Orthorhombic Hg3AsSe2S2I from first principles

This crystal was derived from Hg3AsSe4I (P63mc) by replacing 50% of the Se by S in an ordered pattern.

How was it computed?
Our DFT code relaxed the cell in PBE, with our DFT code's soft PAW datasets, plane waves to 420 eV, Gaussian smearing of 0.02 eV. That geometry also served for the hybrid HSE06 (VASP).

Computing times, on virtual CPUs of a shared Intel Xeon (Granite Rapids) server
Method | k-points | One run
PBE (our DFT code) | 3×3×2 | 2.2 min on 2 CPUs
r2SCAN+D4 (our DFT code) | 3×3×2 | 87 s on 2 CPUs
HSE06 (VASP) | 2×2×1 | not given
One run is the wall time to compute the 18-atom cell from scratch, at fixed geometry with those k-points, plus any analysis of its bands, orbitals and charges, which differs between methods.

Spin-orbit coupling is left out of the properties listed below, though the crystal holds Hg and I. The formation energy's elemental references include the I2 molecule and the S8 molecule.

Where are the atoms?
The crystal is orthorhombic (Cmc21). Its primitive cell in extended XYZ format, in Å:
18
Lattice="7.7088 0.0545 0 -3.8072 6.5943 0 0 0 11.2338" pbc="T T T"
As 0.023 0.013 8.358
As 3.878 6.635 2.741
S -2.062 5.61 9.501
S 0.02 2.003 9.501
S 3.881 4.646 3.884
S 5.964 1.039 3.884
Se 2.141 5.632 9.706
Se 1.761 1.017 4.089
Se 3.875 2.237 6.97
Se 0.027 4.412 1.354
I 3.863 2.23 0.452
I 0.039 4.418 6.069
Hg -1.875 3.314 8.26
Hg 5.776 3.335 2.643
Hg 1.965 3.317 8.364
Hg 1.937 3.331 2.747
Hg 3.855 0.043 8.364
Hg 0.046 6.606 2.747

What does the calculation predict?
Property | PBE | HSE06
Band gap (eV) | 1.40 | 2.30
Formation energy (eV/atom) | −0.225 | n/a
Volume per atom (Å³) | 31.86 | n/a
Bulk modulus (GPa) | 10 | n/a

In PBE the gap is direct; the valence edge is mainly Se p, I p and S p. r2SCAN+D4 in our DFT code disagrees on the volume per atom, giving 28.27 Å³. The machine-learned potential PET-OMAD-S+D3(BJ) has no result, as it relaxes the crystal to another structure.

What is known of its stability?
At 0 K, PBE finds a vibration that is very soft or unstable. Its PBE energy of mixing from Hg3AsSe4I and Hg3AsS4I in the P63mc structure is −6 meV/atom.